Relaxed structures: YCuMnGe2

One point defect at a time was put into YCuMnGe2: Ge-on-Mn antisite; Cu vacancy; Ge vacancy. The perfect cell has 25 atoms. Its lattice was held, and the atoms relaxed.

A neutral Ge-on-Mn antisite in YCuMnGe2 (I-4m2), 25-atom cell, spin-polarized, relaxed in r2SCAN:
{"group": "I-4", "cell": {"a": 9.062, "c": 10.623}, "sites": [["Cu", "2d", 0, 0.5, 0.75], ["Cu", "8g", 0.1017, 0.8033, 0.2506], ["Ge", "2c", 0, 0.5, 0.25], ["Ge", "4e", 0, 0, 0.3829], ["Ge", "8g", 0.0989, 0.3023, 0.8827], ["Ge", "8g", 0.1035, 0.292, 0.1162], ["Mn", "8g", 0.0983, 0.7987, 0.7486], ["Y", "2a", 0, 0, 0], ["Y", "8g", 0.0991, 0.2991, 0.5011]]}

A neutral Ge-on-Mn antisite in YCuMnGe2 (I-4m2), 25-atom cell, spin-polarized, relaxed in PBEsol:
{"group": "I-4", "cell": {"a": 8.928, "c": 10.44}, "sites": [["Cu", "2d", 0, 0.5, 0.75], ["Cu", "8g", 0.1002, 0.8009, 0.2513], ["Ge", "2c", 0, 0.5, 0.25], ["Ge", "4e", 0, 0, 0.3813], ["Ge", "8g", 0.1001, 0.3013, 0.8786], ["Ge", "8g", 0.106, 0.2875, 0.1153], ["Mn", "8g", 0.0975, 0.7997, 0.7485], ["Y", "2a", 0, 0, 0], ["Y", "8g", 0.0981, 0.3003, 0.5006]]}

A neutral Cu vacancy in YCuMnGe2 (I-4m2), 25-atom cell, spin-polarized, relaxed in r2SCAN:
{"group": "I-4", "cell": {"a": 9.062, "c": 10.623}, "sites": [["Cu", "8g", 0.104, 0.8009, 0.2474], ["Ge", "4e", 0, 0, 0.3828], ["Ge", "8g", 0.0942, 0.3099, 0.8807], ["Ge", "8g", 0.1001, 0.2983, 0.1156], ["Mn", "2c", 0, 0.5, 0.25], ["Mn", "8g", 0.1003, 0.8004, 0.7488], ["Y", "2a", 0, 0, 0], ["Y", "8g", 0.1005, 0.3003, 0.5002]]}

A neutral Cu vacancy in YCuMnGe2 (I-4m2), 25-atom cell, spin-polarized, relaxed in PBEsol:
{"group": "I-4", "cell": {"a": 8.928, "c": 10.44}, "sites": [["Cu", "8g", 0.1048, 0.7995, 0.2472], ["Ge", "4e", 0, 0, 0.3803], ["Ge", "8g", 0.09, 0.3191, 0.8675], ["Ge", "8g", 0.098, 0.3015, 0.1131], ["Mn", "2c", 0, 0.5, 0.25], ["Mn", "8g", 0.1047, 0.8073, 0.7512], ["Y", "2a", 0, 0, 0], ["Y", "8g", 0.1015, 0.2989, 0.5008]]}

A neutral Ge vacancy in YCuMnGe2 (I-4m2), 25-atom cell, spin-polarized, relaxed in r2SCAN:
24
Lattice="2.0262 -6.0787 5.3115 -2.0262 6.0787 5.3115 -6.0787 -2.0262 -5.3115" pbc="T T T"
Y -6.052 -1.979 -5.242
Cu -6.079 0 -2.629
Mn -3.607 -2.038 -2.491
Ge -5.931 -2.048 -1.293
Y -4.073 0.033 0.022
Y -4.079 -4.099 0.07
Ge -2.026 -2.026 0.916
Ge -6.062 -2.052 1.249
Ge -6.095 2.052 1.249
Ge -2.029 -6.09 1.3
Ge -2.023 2.038 1.3
Mn -2.074 -3.958 2.627
Cu -0.067 -2.05 2.607
Cu -3.985 -2.002 2.607
Mn -1.979 -0.095 2.627
Cu -4.061 1.95 2.61
Mn -6.079 0 2.667
Ge -4.2 -4.03 4.018
Ge -0.029 -4.058 4.082
Ge -4.024 0.006 4.082
Y -2.026 -2.026 5.304
Y -2.006 1.993 5.334
Cu -2.018 0.076 7.922
Mn -0.445 -2.014 8.132

A neutral Ge vacancy in YCuMnGe2 (I-4m2), 25-atom cell, spin-polarized, relaxed in PBEsol:
24
Lattice="1.9963 -5.989 5.22 -1.9963 5.989 5.22 -5.989 -1.9963 -5.22" pbc="T T T"
Cu -5.989 0 -2.593
Mn -3.617 -1.998 -2.448
Ge -5.886 -2.027 -1.286
Y -3.973 -7.94 0.05
Y -4.012 -4.038 0.05
Y -4.024 0.031 0.009
Ge -1.996 -1.996 0.925
Ge -1.982 -5.992 1.288
Ge -5.991 2.022 1.262
Ge -2.011 1.999 1.288
Cu -3.923 -1.979 2.537
Cu -0.07 -2.013 2.537
Mn -2.034 -3.915 2.57
Mn -1.959 -0.078 2.57
Mn -5.989 0 2.614
Cu -4.004 1.972 2.637
Ge -4.096 -3.962 3.934
Ge -0.026 -3.98 3.976
Ge -3.967 -0.013 3.976
Y -1.996 -1.996 5.211
Y -1.965 1.966 5.229
Ge 0.002 -0.025 6.482
Cu -1.985 0.024 7.857
Mn -0.376 -1.995 7.992
